Relaxed structures from a DFT study of Pt on Cd's site in CdTe (F-43m)

They can include metastable forms and reference structures, such as a clean host or a free molecule. Learned potentials proposed many of the starting structures, and made any amorphous part.

A periodic cell (Cd63PtTe64, charge +2), relaxed in r2SCAN+rVV10:
128
Lattice="-13.0339 0 13.0339 0 13.0339 13.0339 -13.0339 13.0339 0" pbc="T T T"
Cd -3.233 6.447 3.233
Cd -13.024 9.868 3.237
Cd -3.275 0.059 3.283
Cd -6.481 9.723 3.26
Cd -9.701 12.988 3.341
Cd -13.022 16.233 3.263
Te -4.884 4.873 4.884
Te -8.146 8.14 4.89
Te -11.391 11.41 4.933
Te -14.654 14.663 4.923
Cd -6.516 0.018 6.516
Cd -6.518 6.493 6.517
Cd -3.265 9.723 6.475
Cd -16.287 9.793 6.52
Cd -6.518 13.01 6.517
Cd -16.296 16.312 6.547
Cd -9.772 9.724 6.558
Cd -13.031 13.033 6.564
Cd -9.783 16.322 6.551
Te -4.892 8.14 8.144
Te -8.152 4.875 8.152
Te -11.413 8.11 8.178
Te -14.663 11.401 8.167
Te -8.152 11.404 8.154
Te -17.919 14.666 8.156
Te -11.404 14.683 8.164
Te -14.655 17.948 8.161
Cd -3.337 12.982 9.698
Cd -9.753 0.075 9.75
Cd -9.802 6.447 9.805
Cd -16.295 6.521 9.773
Cd -3.245 6.547 9.792
Cd -6.555 9.724 9.774
Cd -19.551 9.793 9.781
Cd -13.033 9.766 9.791
Cd -16.286 13.043 9.785
Cd -9.786 13.034 9.787
Cd -19.526 16.314 9.777
Cd -13.037 16.309 9.793
Cd -6.546 16.32 9.788
Te -11.435 4.808 11.435
Te -14.658 8.127 11.411
Te -8.175 8.111 11.415
Te -17.906 11.401 11.407
Te -11.409 11.405 11.411
Te -4.927 11.409 11.392
Te -21.148 14.666 11.415
Te -14.662 14.676 11.408
Te -8.161 14.681 11.406
Te -17.909 17.949 11.414
Te -11.408 17.953 11.409
Te -14.65 21.248 11.423
Pt -13.043 0.098 13.048
Cd -13.033 6.499 13.035
Cd -16.278 9.766 13.035
Cd -9.789 9.764 13.034
Cd -3.23 9.87 13.027
Cd -19.508 13.033 13.039
Cd -13.035 13.039 13.035
Cd -6.559 13.029 13.03
Cd -22.809 16.234 13.048
Cd -3.247 16.22 13.024
Cd -16.278 16.31 13.033
Cd -9.792 16.308 13.036
Cd -19.535 19.568 13.047
Cd -13.036 19.575 13.034
Cd -22.851 9.882 13.052
Te -14.632 4.805 14.634
Te -24.479 14.482 14.609
Te -17.89 21.243 14.646
Te -11.425 21.248 14.649
Te -14.561 24.649 14.568
Te -17.892 8.11 14.654
Te -11.408 8.125 14.659
Te -21.142 11.414 14.68
Te -14.658 11.403 14.66
Te -8.164 11.4 14.663
Te -17.907 14.683 14.664
Te -11.408 14.676 14.661
Te -4.915 14.656 14.654
Te -21.19 17.915 14.658
Te -8.159 17.946 14.655
Te -14.662 17.954 14.661
Cd -13.033 9.764 16.279
Cd -6.516 9.794 16.288
Cd -16.282 13.035 16.281
Cd -9.784 13.041 16.284
Cd -19.519 16.324 16.283
Cd -13.033 16.309 16.276
Cd -6.54 16.309 16.29
Cd -22.803 19.554 16.295
Cd -16.276 19.599 16.276
Cd -9.792 19.579 16.276
Te -14.654 8.11 17.892
Te -17.917 11.404 17.913
Te -11.405 11.4 17.905
Te -21.161 14.715 17.94
Te -14.664 14.682 17.906
Te -8.152 14.664 17.913
Te -24.441 17.915 17.911
Te -11.414 17.948 17.908
Te -17.91 17.978 17.911
Te -21.181 21.201 17.919
Te -14.646 21.242 17.894
Te -17.914 24.453 17.917
Cd -9.778 9.794 19.55
Cd -13.039 13.03 19.507
Cd -16.282 16.322 19.519
Cd -9.772 16.312 19.521
Cd -13.044 19.566 19.537
Cd -26.056 19.569 19.57
Cd -19.551 19.58 19.551
Te -14.681 11.409 21.136
Te -11.413 14.667 21.14
Te -17.938 14.712 21.162
Te -14.658 17.915 21.191
Te -21.19 17.978 21.195
Te -17.92 21.2 21.184
Te -24.459 21.254 21.219
Te -21.19 24.457 21.191
Cd -13.054 9.877 22.845
Cd -13.043 16.234 22.805
Cd -22.827 19.6 22.829
Te -17.901 17.906 24.446
Te -14.597 14.472 24.471
Te -21.22 21.254 24.464
Te -24.555 24.697 24.545
Cd -19.565 19.564 26.055

A periodic cell (Cd63PtTe64, atomic moments summing to 1.4 μB), relaxed in r2SCAN+rVV10:
128
Lattice="-13.0339 0 13.0339 0 13.0339 13.0339 -13.0339 13.0339 0" pbc="T T T"
Cd -3.205 0.011 3.206
Cd -3.238 6.465 3.232
Cd -13.043 9.865 3.198
Cd -6.503 9.745 3.257
Cd -9.712 13.003 3.327
Te -4.886 4.874 4.884
Te -8.146 8.133 4.888
Te -11.394 11.388 4.915
Te -14.655 14.661 4.896
Cd -6.521 6.497 6.514
Cd -9.774 9.743 6.535
Cd -3.265 9.739 6.494
Cd -16.29 9.785 6.507
Cd -13.027 13.031 6.526
Cd -6.516 13.017 6.518
Cd -16.289 16.293 6.523
Cd -9.775 16.307 6.532
Te -8.151 4.873 8.149
Te -4.893 8.127 8.142
Te -8.149 11.392 8.148
Te -17.921 14.659 8.15
Te -11.408 8.117 8.161
Te -14.661 11.4 8.153
Te -11.401 14.666 8.153
Te -14.659 17.927 8.15
Cd -3.322 12.995 9.709
Cd -9.829 0.012 9.825
Cd -9.801 6.465 9.798
Cd -6.537 9.74 9.772
Cd -19.563 9.784 9.779
Cd -13.035 9.764 9.779
Cd -16.291 13.032 9.78
Cd -9.776 13.027 9.776
Cd -19.548 16.292 9.782
Cd -13.033 16.296 9.781
Cd -16.286 19.558 9.784
Te -11.425 4.819 11.423
Te -14.66 8.129 11.409
Te -8.164 8.116 11.406
Te -17.918 11.399 11.409
Te -11.405 11.395 11.405
Te -4.913 11.385 11.392
Te -21.176 14.66 11.414
Te -14.662 14.663 11.408
Te -8.152 14.666 11.399
Te -17.92 17.926 11.411
Te -11.407 17.933 11.406
Te -14.662 21.203 11.404
Pt -13.032 0.237 13.036
Cd -13.035 6.488 13.033
Cd -16.29 9.764 13.034
Cd -9.779 9.763 13.034
Cd -22.877 9.865 13.025
Cd -3.196 9.863 13.039
Cd -19.548 13.029 13.041
Cd -13.035 13.028 13.033
Cd -6.524 13.027 13.023
Cd -3.231 16.225 12.993
Cd -16.29 16.295 13.037
Cd -9.78 16.296 13.03
Cd -19.538 19.562 13.047
Cd -13.037 19.569 13.032
Cd -22.834 16.232 13.077
Te -14.506 24.62 14.503
Te -14.644 4.819 14.643
Te -17.887 21.227 14.64
Te -17.909 8.118 14.66
Te -11.409 8.127 14.659
Te -21.161 11.389 14.674
Te -14.663 11.395 14.663
Te -8.151 11.398 14.659
Te -24.426 14.51 14.678
Te -17.918 14.664 14.667
Te -11.408 14.664 14.659
Te -4.895 14.657 14.652
Te -21.186 17.915 14.66
Te -14.664 17.933 14.66
Te -8.151 17.927 14.657
Te -11.411 21.203 14.66
Cd -13.034 9.762 16.288
Cd -6.505 9.785 16.289
Cd -16.293 13.027 16.291
Cd -9.779 13.032 16.286
Cd -26.026 16.234 16.273
Cd -19.539 16.306 16.292
Cd -13.038 16.296 16.286
Cd -6.522 16.292 16.285
Cd -22.804 19.55 16.298
Cd -16.284 19.581 16.283
Cd -9.787 19.561 16.281
Te -14.662 8.115 17.902
Te -17.922 11.392 17.917
Te -11.408 11.399 17.913
Te -21.155 14.69 17.949
Te -14.669 14.666 17.914
Te -8.15 14.659 17.917
Te -24.441 17.916 17.918
Te -17.914 17.948 17.914
Te -11.411 17.927 17.917
Te -21.18 21.195 17.921
Te -14.643 21.226 17.887
Te -17.892 24.464 17.893
Cd -13.045 13.027 19.539
Cd -16.292 16.306 19.54
Cd -9.783 16.292 19.544
Cd -13.048 19.561 19.537
Cd -9.778 9.785 19.56
Cd -6.518 13.031 19.55
Cd -26.056 19.563 19.564
Cd -19.551 19.564 19.551
Te -14.677 11.384 21.149
Te -17.944 14.685 21.157
Te -11.417 14.658 21.17
Te -21.187 17.949 21.19
Te -14.658 17.913 21.187
Te -24.46 21.226 21.214
Te -17.922 21.195 21.181
Te -21.209 24.463 21.209
Cd -13.075 16.227 22.833
Cd -19.561 16.306 22.81
Cd -16.298 19.548 22.805
Cd -22.819 19.581 22.819
Cd -13.029 9.863 22.867
Te -14.675 14.501 24.424
Te -17.913 17.911 24.445
Te -21.216 21.227 24.462
Te -24.601 24.621 24.593
Cd -19.564 19.56 26.053

A periodic cell (Cd63PtTe64, charge -2), relaxed in r2SCAN+rVV10:
128
Lattice="-13.0339 0 13.0339 0 13.0339 13.0339 -13.0339 13.0339 0" pbc="T T T"
Te -11.415 11.405 4.843
Te -14.673 14.657 4.846
Te -4.894 4.888 4.885
Te -8.153 8.15 4.882
Cd -6.52 6.526 6.514
Cd -9.802 9.799 6.488
Cd -13.043 13.031 6.467
Cd -16.281 16.275 6.492
Te -8.149 4.888 8.14
Te -11.404 8.144 8.137
Te -4.888 8.152 8.146
Te -14.665 11.404 8.134
Te -8.152 11.398 8.14
Te -17.929 14.666 8.139
Te -11.417 14.653 8.134
Te -14.674 17.92 8.142
Cd -9.797 6.498 9.785
Cd -13.044 9.765 9.767
Cd -6.503 9.796 9.791
Cd -16.303 13.027 9.765
Cd -9.774 13.037 9.768
Cd -19.575 16.275 9.787
Cd -13.033 16.296 9.766
Cd -16.28 19.571 9.789
Te -11.407 4.849 11.396
Te -14.662 8.13 11.406
Te -8.149 8.142 11.395
Te -17.933 11.403 11.402
Te -11.408 11.398 11.4
Te -4.859 11.402 11.404
Te -21.219 14.657 11.395
Te -14.669 14.661 11.399
Te -8.143 14.654 11.41
Te -17.926 17.919 11.394
Te -11.414 17.926 11.408
Te -14.668 21.21 11.402
Cd -13.039 6.462 13.03
Cd -16.302 9.764 13.025
Cd -9.775 9.765 13.037
Cd -19.599 13.03 13.025
Cd -13.038 13.031 13.03
Cd -6.476 13.032 13.036
Cd -16.301 16.296 13.036
Cd -9.774 16.296 13.028
Cd -19.567 19.535 13.039
Cd -13.036 19.596 13.032
Pt -13.049 26 13.02
Cd -22.894 16.207 13.106
Cd -16.249 22.854 13.114
Te -24.585 14.51 14.511
Te -14.563 24.53 14.547
Te -21.2 17.895 14.648
Te -14.672 4.848 14.661
Te -17.93 8.143 14.666
Te -11.415 8.13 14.654
Te -21.223 11.404 14.653
Te -14.668 11.398 14.661
Te -8.142 11.404 14.657
Te -17.933 14.653 14.652
Te -11.406 14.658 14.663
Te -4.859 14.661 14.666
Te -14.66 17.927 14.655
Te -8.151 17.922 14.669
Te -17.933 21.165 14.66
Te -11.407 21.214 14.661
Cd -22.892 13.118 16.208
Cd -25.993 16.203 16.205
Cd -13.125 22.86 16.232
Cd -16.239 25.976 16.227
Cd -16.281 6.497 16.272
Cd -19.579 9.797 16.268
Cd -13.031 9.766 16.295
Cd -16.3 13.037 16.295
Cd -9.771 13.026 16.298
Cd -19.571 16.285 16.288
Cd -13.04 16.296 16.295
Cd -6.503 16.275 16.273
Cd -22.817 19.523 16.287
Cd -16.302 19.549 16.295
Cd -9.797 19.573 16.272
Cd -19.551 22.797 16.295
Te -14.673 8.143 17.92
Te -17.927 11.398 17.917
Te -11.411 11.404 17.928
Te -21.196 14.646 17.906
Te -14.658 14.654 17.927
Te -8.149 14.669 17.923
Te -24.456 17.894 17.901
Te -17.929 17.905 17.916
Te -11.399 17.922 17.918
Te -21.19 21.162 17.914
Te -14.667 21.169 17.92
Te -17.925 24.433 17.916
Cd -19.559 13.042 19.543
Cd -22.815 16.285 19.53
Cd -26.062 19.536 19.536
Cd -19.556 19.539 19.546
Cd -16.302 22.797 19.541
Cd -19.556 26.055 19.547
Cd -16.276 9.797 19.567
Cd -13.032 13.032 19.595
Cd -16.298 16.288 19.559
Cd -9.797 16.276 19.568
Cd -13.048 19.54 19.554
Cd -22.808 22.797 19.553
Te -14.664 11.403 21.213
Te -17.923 14.651 21.179
Te -11.403 14.661 21.212
Te -21.186 17.905 21.173
Te -14.659 17.902 21.187
Te -24.443 21.166 21.172
Te -17.923 21.163 21.178
Te -21.187 24.433 21.179
Cd -19.544 16.288 22.804
Cd -22.806 19.549 22.8
Cd -16.296 19.527 22.806
Cd -19.561 22.797 22.799
Cd -16.232 13.116 22.872
Cd -13.121 16.211 22.881
Cd -25.989 22.855 22.856
Cd -22.873 25.978 22.865
Te -17.915 17.901 24.443
Te -21.182 21.171 24.435
Te -24.555 24.534 24.541
Te -14.537 14.515 24.562
Cd -16.221 16.209 25.98
Cd -22.869 22.861 25.977
Cd -19.548 19.54 26.055

A periodic cell (Cd63PtTe64, charge -1, atomic moments summing to 0.7 μB), relaxed in r2SCAN+rVV10:
128
Lattice="-13.0339 0 13.0339 0 13.0339 13.0339 -13.0339 13.0339 0" pbc="T T T"
Cd -6.541 9.785 3.248
Te -4.88 4.872 4.885
Te -8.141 8.133 4.892
Te -11.387 11.394 4.879
Te -14.638 14.657 4.854
Cd -13.033 6.522 6.512
Cd -6.512 6.498 6.518
Cd -16.292 9.789 6.501
Cd -9.769 9.775 6.516
Cd -3.259 9.778 6.52
Cd -13.021 13.028 6.492
Cd -16.281 16.254 6.494
Cd -13.034 19.554 6.523
Te -8.148 4.874 8.149
Te -11.398 8.144 8.149
Te -4.888 8.135 8.144
Te -14.656 11.41 8.142
Te -17.93 14.654 8.146
Te -11.398 14.658 8.142
Te -14.666 17.9 8.133
Te -8.135 11.398 8.15
Cd -16.303 6.536 9.769
Cd -9.774 6.509 9.785
Cd -13.032 9.776 9.773
Cd -6.49 9.785 9.789
Cd -16.299 13.025 9.775
Cd -9.762 13.037 9.774
Cd -19.586 16.252 9.793
Cd -13.031 16.285 9.772
Cd -16.304 19.519 9.767
Cd -13.029 22.821 9.814
Te -11.404 4.884 11.407
Te -8.136 8.147 11.404
Te -14.665 8.154 11.408
Te -17.94 11.412 11.412
Te -11.397 11.406 11.403
Te -4.84 11.399 11.4
Te -21.241 14.654 11.425
Te -14.665 14.656 11.406
Te -8.125 14.656 11.408
Te -17.941 17.899 11.403
Te -11.4 17.911 11.405
Te -14.675 21.139 11.392
Pt -13.044 0.079 13.031
Cd -13.033 6.511 13.034
Cd -16.306 9.778 13.034
Cd -9.762 9.779 13.037
Cd -19.6 13.028 13.043
Cd -13.033 13.028 13.036
Cd -6.467 13.027 13.027
Cd -16.303 16.284 13.039
Cd -9.763 16.284 13.032
Cd -13.031 19.547 13.036
Cd -19.543 19.554 13.044
Cd -9.858 22.843 13.011
Cd -22.878 16.266 13.109
Cd -16.212 22.837 13.061
Te -14.458 24.485 14.511
Te -24.539 14.58 14.609
Te -4.825 14.651 14.645
Te -14.66 4.882 14.66
Te -17.93 8.147 14.667
Te -11.403 8.155 14.663
Te -21.225 11.398 14.671
Te -14.671 11.405 14.667
Te -8.127 11.412 14.659
Te -17.942 14.657 14.664
Te -11.4 14.657 14.665
Te -21.189 17.929 14.669
Te -14.666 17.912 14.665
Te -8.123 17.898 14.668
Te -11.389 21.141 14.681
Te -17.898 21.196 14.654
Cd -16.154 26.009 16.18
Cd -16.289 6.507 16.282
Cd -9.767 6.536 16.303
Cd -13.035 9.776 16.298
Cd -16.304 13.037 16.297
Cd -9.768 13.025 16.296
Cd -22.858 13.098 16.264
Cd -26.009 16.287 16.257
Cd -19.559 16.302 16.3
Cd -13.035 16.286 16.299
Cd -6.477 16.251 16.276
Cd -9.759 19.519 16.303
Cd -16.288 19.558 16.293
Cd -19.523 22.823 16.296
Cd -13.034 22.822 16.26
Te -14.668 8.142 17.92
Te -17.931 11.398 17.92
Te -11.41 11.41 17.929
Te -21.183 14.667 17.926
Te -14.668 14.659 17.929
Te -8.136 14.655 17.924
Te -24.43 17.938 17.927
Te -17.925 17.934 17.923
Te -11.4 17.902 17.936
Te -21.174 21.21 17.927
Te -14.655 21.189 17.915
Te -17.873 24.476 17.881
Cd -19.55 13.041 19.551
Cd -13.044 13.03 19.579
Cd -22.805 16.303 19.551
Cd -16.298 16.302 19.553
Cd -9.782 16.258 19.574
Cd -19.552 19.568 19.553
Cd -22.81 22.824 19.573
Cd -19.551 26.04 19.553
Te -14.675 11.394 21.192
Te -17.92 14.667 21.18
Te -11.427 14.661 21.214
Te -21.178 17.934 21.182
Te -14.673 17.94 21.176
Te -24.446 21.188 21.19
Te -17.931 21.21 21.18
Te -21.231 24.479 21.226
Cd -16.244 13.095 22.837
Cd -19.543 16.303 22.806
Cd -13.091 16.292 22.844
Cd -22.812 19.56 22.813
Cd -19.582 22.825 22.811
Cd -22.949 26.015 22.927
Te -17.917 17.933 24.437
Te -14.573 14.59 24.491
Te -21.206 21.2 24.453
Te -24.644 24.488 24.595
Cd -16.229 16.27 25.997
Cd -19.561 19.558 26.061

A periodic cell (Cd63PtTe64, charge +1, atomic moments summing to 0.7 μB), relaxed in r2SCAN+rVV10:
128
Lattice="-13.0339 0 13.0339 0 13.0339 13.0339 -13.0339 13.0339 0" pbc="T T T"
Cd -3.223 0.047 3.23
Cd -3.243 6.475 3.241
Cd -13.015 9.85 3.221
Cd -6.501 9.747 3.262
Cd -9.727 13.011 3.313
Cd -13.008 16.257 3.26
Te -4.884 4.872 4.884
Te -8.145 8.135 4.891
Te -11.391 11.404 4.916
Te -14.644 14.663 4.909
Cd -6.516 0.008 6.518
Cd -6.519 6.492 6.515
Cd -9.765 9.745 6.54
Cd -3.271 9.743 6.492
Cd -16.288 9.797 6.514
Cd -13.022 13.031 6.548
Cd -6.518 13.022 6.517
Cd -16.289 16.297 6.531
Cd -9.776 16.315 6.543
Te -4.894 8.133 8.142
Te -8.153 4.871 8.152
Te -11.408 8.126 8.164
Te -14.658 11.404 8.161
Te -8.148 11.404 8.153
Te -17.919 14.662 8.158
Te -11.401 14.676 8.159
Te -14.657 17.934 8.154
Cd -3.306 13.005 9.721
Cd -9.809 0.04 9.809
Cd -16.299 6.531 9.771
Cd -9.791 6.475 9.794
Cd -3.256 6.525 9.783
Cd -6.535 9.744 9.769
Cd -19.561 9.796 9.784
Cd -13.032 9.769 9.787
Cd -16.284 13.039 9.789
Cd -9.781 13.033 9.782
Cd -19.547 16.294 9.786
Cd -13.033 16.304 9.788
Cd -6.535 16.312 9.78
Te -11.424 4.832 11.425
Te -14.659 8.135 11.41
Te -8.161 8.126 11.41
Te -17.911 11.403 11.412
Te -11.407 11.403 11.409
Te -4.907 11.403 11.392
Te -21.173 14.659 11.429
Te -14.659 14.673 11.412
Te -8.156 14.674 11.401
Te -17.92 17.931 11.415
Te -11.407 17.942 11.408
Te -14.656 21.209 11.409
Pt -13.038 0.139 13.04
Cd -13.036 6.5 13.036
Cd -16.284 9.768 13.037
Cd -9.785 9.768 13.033
Cd -22.856 9.854 13.046
Cd -3.207 9.855 13.018
Cd -19.526 13.028 13.049
Cd -13.035 13.036 13.035
Cd -6.543 13.027 13.021
Cd -3.243 16.247 13.008
Cd -16.283 16.302 13.038
Cd -9.786 16.303 13.031
Cd -19.535 19.57 13.046
Cd -13.035 19.569 13.034
Cd -22.823 16.25 13.063
Te -14.523 24.62 14.534
Te -14.645 4.832 14.648
Te -24.487 14.511 14.633
Te -4.9 14.659 14.642
Te -17.882 21.239 14.646
Te -17.907 8.127 14.661
Te -11.409 8.134 14.66
Te -21.165 11.406 14.678
Te -14.66 11.402 14.662
Te -8.158 11.402 14.659
Te -17.913 14.675 14.669
Te -11.41 14.674 14.659
Te -21.19 17.92 14.666
Te -14.661 17.942 14.662
Te -8.15 17.931 14.655
Te -11.412 21.209 14.658
Cd -9.767 6.534 16.301
Cd -13.036 9.768 16.285
Cd -6.506 9.799 16.288
Cd -16.288 13.032 16.287
Cd -9.786 13.039 16.282
Cd -19.53 16.313 16.292
Cd -13.037 16.302 16.282
Cd -6.524 16.294 16.284
Cd -16.279 19.586 16.28
Cd -9.78 19.557 16.286
Te -14.662 8.125 17.906
Te -17.923 11.404 17.916
Te -11.409 11.403 17.909
Te -21.168 14.699 17.937
Te -14.668 14.674 17.912
Te -8.152 14.66 17.915
Te -24.433 17.924 17.918
Te -11.414 17.932 17.918
Te -17.913 17.963 17.915
Te -21.176 21.209 17.923
Te -14.646 21.236 17.89
Te -17.891 24.469 17.896
Cd -13.05 13.025 19.523
Cd -16.291 16.311 19.529
Cd -9.782 16.293 19.541
Cd -13.042 19.568 19.538
Cd -9.779 9.799 19.559
Cd -26.06 19.57 19.567
Cd -19.551 19.577 19.553
Te -14.68 11.398 21.154
Te -17.933 14.695 21.168
Te -11.426 14.656 21.166
Te -14.665 17.918 21.19
Te -21.185 17.964 21.192
Te -24.453 21.234 21.213
Te -17.923 21.207 21.181
Te -21.206 24.468 21.208
Cd -13.046 9.85 22.847
Cd -13.054 16.252 22.815
Cd -22.821 19.588 22.825
Te -17.91 17.918 24.44
Te -14.624 14.511 24.474
Te -21.214 21.235 24.461
Te -24.578 24.613 24.573
Cd -19.563 19.567 26.059

A periodic cell (Cd26PtTe27, atomic moments summing to 1.4 μB), relaxed in r2SCAN+rVV10:
54
Lattice="9.7754 0 -9.7754 0 9.7754 -9.7754 9.7754 9.7754 0" pbc="T T T"
Cd 13.015 12.978 -19.501
Cd 16.353 16.376 -19.524
Te 18.069 18.112 -18.079
Te 11.412 11.248 -17.904
Te 14.672 14.691 -17.949
Cd 9.766 6.612 -16.354
Cd 6.559 9.776 -16.319
Cd 9.809 12.978 -16.3
Cd 16.302 13.084 -16.311
Cd 13.032 16.289 -16.288
Te 14.646 11.455 -14.678
Te 17.937 14.696 -14.688
Te 14.654 17.937 -14.668
Te 11.422 8.106 -14.623
Te 8.159 11.384 -14.643
Te 11.372 14.689 -14.649
Cd 9.791 9.763 -13.014
Cd 6.538 13.039 -13.005
Cd 19.487 12.984 -13.027
Cd 13.01 13.077 -13.019
Cd 16.279 16.297 -13.045
Te 11.37 4.797 -11.382
Te 8.144 8.126 -11.401
Te 14.639 8.112 -11.417
Te 17.906 11.214 -11.428
Te 4.89 11.389 -11.396
Te 11.41 11.404 -11.397
Te 8.159 14.679 -11.389
Te 14.64 14.688 -11.385
Te 11.246 18.101 -11.271
Pt 9.79 0.256 -9.784
Cd 9.78 6.505 -9.776
Cd 3.187 6.604 -9.783
Cd 6.522 9.772 -9.768
Cd 13.042 9.776 -9.777
Cd 16.309 12.975 -9.838
Cd 9.786 13.051 -9.764
Te 8.172 4.798 -8.184
Te 11.405 8.134 -8.153
Te 4.913 8.113 -8.136
Te 8.141 11.409 -8.148
Te 14.666 11.397 -8.146
Te 11.409 14.677 -8.136
Cd 6.555 6.448 -6.556
Cd 3.27 3.269 -6.505
Cd 3.308 9.719 -6.457
Cd 9.775 9.782 -6.534
Te 4.91 4.867 -4.874
Te 8.134 8.118 -4.931
Te 11.394 11.4 -4.897
Cd 6.432 9.728 -3.352
Cd 3.216 0.01 -3.228
Cd 3.239 6.435 -3.214
Cd 9.776 6.598 -3.21

A periodic cell (Cd26PtTe27, charge +2), relaxed in HSE06:
54
Lattice="9.7754 0 -9.7754 0 9.7754 -9.7754 9.7754 9.7754 0" pbc="T T T"
Te 18.076 18.168 -18.074
Te 11.416 11.116 -17.896
Te 14.685 14.685 -17.939
Cd 9.818 6.609 -16.304
Cd 9.783 12.996 -16.259
Te 14.666 11.473 -14.658
Te 17.943 14.683 -14.678
Te 14.665 17.918 -14.663
Te 11.423 8.128 -14.602
Te 8.164 11.391 -14.615
Te 11.393 14.688 -14.638
Cd 6.528 6.518 -13.022
Cd 9.789 9.765 -12.98
Cd 13.015 13.065 -13.003
Te 11.371 4.784 -11.369
Te 8.156 8.115 -11.393
Te 14.6 8.12 -11.423
Te 17.908 11.086 -11.43
Te 4.929 11.388 -11.384
Te 11.395 11.419 -11.395
Te 8.164 14.708 -11.39
Te 14.651 14.682 -11.378
Te 11.244 18.167 -11.259
Pt 9.779 0.194 -9.772
Cd 9.774 6.499 -9.774
Cd 16.315 6.611 -9.812
Cd 6.567 9.765 -9.76
Cd 12.981 9.76 -9.79
Cd 3.278 12.987 -9.765
Cd 16.286 12.975 -9.775
Cd 9.772 13.052 -9.776
Cd 3.238 6.61 -9.733
Te 8.18 4.783 -8.179
Te 11.393 8.112 -8.156
Te 8.154 11.419 -8.155
Te 14.617 11.384 -8.168
Te 11.384 14.705 -8.164
Te 4.94 8.13 -8.128
Cd 6.539 6.427 -6.552
Cd 9.761 9.762 -6.567
Cd 6.494 0.113 -6.488
Cd 3.244 3.311 -6.535
Cd 13.028 6.517 -6.526
Cd 6.543 13.063 -6.537
Cd 3.373 9.696 -6.395
Te 8.124 8.118 -4.957
Te 4.886 4.859 -4.888
Te 11.386 11.387 -4.937
Cd 6.397 9.674 -3.383
Cd 3.286 0.111 -3.287
Cd 9.778 12.983 -3.275
Cd 6.533 3.312 -3.237
Cd 3.228 6.428 -3.23
Cd 9.739 6.611 -3.246

A periodic cell (Cd26PtTe27, charge +1, net moment 1 μB), relaxed in HSE06:
54
Lattice="9.7754 0 -9.7754 0 9.7754 -9.7754 9.7754 9.7754 0" pbc="T T T"
Cd 13.039 13.01 -19.515
Te 18.108 18.058 -18.1
Te 11.393 11.236 -17.914
Te 14.684 14.694 -17.93
Cd 9.812 6.58 -16.306
Cd 9.809 13.019 -16.271
Cd 16.304 13.059 -16.301
Te 14.664 11.448 -14.66
Te 17.93 14.691 -14.679
Te 14.665 17.959 -14.662
Te 11.426 8.13 -14.624
Te 8.174 11.388 -14.638
Te 11.406 14.695 -14.64
Cd 6.518 6.535 -13.03
Cd 9.794 9.761 -12.995
Cd 6.522 13.046 -13.022
Cd 13.029 13.06 -13.015
Te 11.389 4.808 -11.39
Te 8.159 8.119 -11.389
Te 14.628 8.126 -11.427
Te 17.937 11.208 -11.408
Te 4.905 11.385 -11.374
Te 11.4 11.417 -11.399
Te 8.147 14.672 -11.405
Te 14.649 14.691 -11.386
Te 11.207 18.059 -11.238
Pt 9.783 0.158 -9.769
Cd 9.775 6.476 -9.775
Cd 16.319 6.583 -9.806
Cd 6.551 9.76 -9.755
Cd 12.998 9.756 -9.795
Cd 16.299 12.997 -9.801
Cd 9.773 13.056 -9.776
Cd 3.229 6.588 -9.74
Te 8.162 4.809 -8.16
Te 11.389 8.116 -8.161
Te 8.149 11.417 -8.151
Te 14.642 11.38 -8.177
Te 4.916 8.133 -8.124
Te 11.4 14.671 -8.149
Cd 9.755 9.758 -6.554
Cd 6.554 0.074 -6.545
Cd 6.528 6.454 -6.536
Cd 13.037 6.538 -6.518
Cd 3.313 9.752 -6.452
Cd 13.029 13.045 -6.527
Te 4.885 4.849 -4.889
Te 8.121 8.124 -4.931
Te 11.376 11.383 -4.915
Cd 6.458 9.738 -3.323
Cd 9.751 13.006 -3.266
Cd 3.227 0.074 -3.229
Cd 3.243 6.454 -3.241
Cd 9.742 6.576 -3.246

A periodic cell (Cd26PtTe27, net moment 2 μB), relaxed in HSE06:
54
Lattice="9.7754 0 -9.7754 0 9.7754 -9.7754 9.7754 9.7754 0" pbc="T T T"
Cd 13.022 12.986 -19.501
Te 18.058 18.086 -18.063
Te 11.406 11.249 -17.911
Te 14.674 14.686 -17.939
Cd 9.764 6.599 -16.336
Cd 9.824 12.99 -16.296
Cd 16.302 13.076 -16.297
Te 14.665 11.447 -14.66
Te 11.393 14.686 -14.651
Te 17.942 14.683 -14.67
Te 14.666 17.939 -14.662
Te 11.419 8.118 -14.639
Te 8.157 11.395 -14.649
Cd 6.515 6.522 -13.033
Cd 9.788 9.77 -13.022
Cd 6.528 13.045 -13.017
Cd 19.51 12.978 -13.016
Cd 13.03 13.075 -13.02
Te 11.383 4.81 -11.384
Te 8.149 8.133 -11.397
Te 14.642 8.112 -11.423
Te 17.923 11.225 -11.407
Te 4.894 11.393 -11.394
Te 11.408 11.406 -11.405
Te 8.153 14.679 -11.401
Te 14.655 14.682 -11.377
Te 11.259 18.084 -11.275
Pt 9.784 0.194 -9.769
Cd 9.777 6.5 -9.774
Cd 3.205 6.597 -9.785
Cd 16.344 6.593 -9.763
Cd 6.518 9.769 -9.759
Cd 13.033 9.765 -9.789
Cd 9.774 13.04 -9.776
Cd 16.315 12.975 -9.815
Te 8.168 4.81 -8.167
Te 11.4 8.132 -8.152
Te 14.651 11.392 -8.157
Te 11.392 14.679 -8.154
Te 4.903 8.116 -8.129
Te 8.14 11.407 -8.146
Cd 6.553 0.022 -6.547
Cd 6.536 6.455 -6.543
Cd 13.041 6.528 -6.512
Cd 3.309 9.757 -6.459
Cd 9.76 9.768 -6.526
Cd 13.021 13.05 -6.531
Te 4.886 4.857 -4.888
Te 8.126 8.112 -4.917
Te 11.393 11.393 -4.904
Cd 6.466 9.747 -3.313
Cd 3.225 0.02 -3.229
Cd 3.236 6.456 -3.236
Cd 9.788 6.594 -3.218
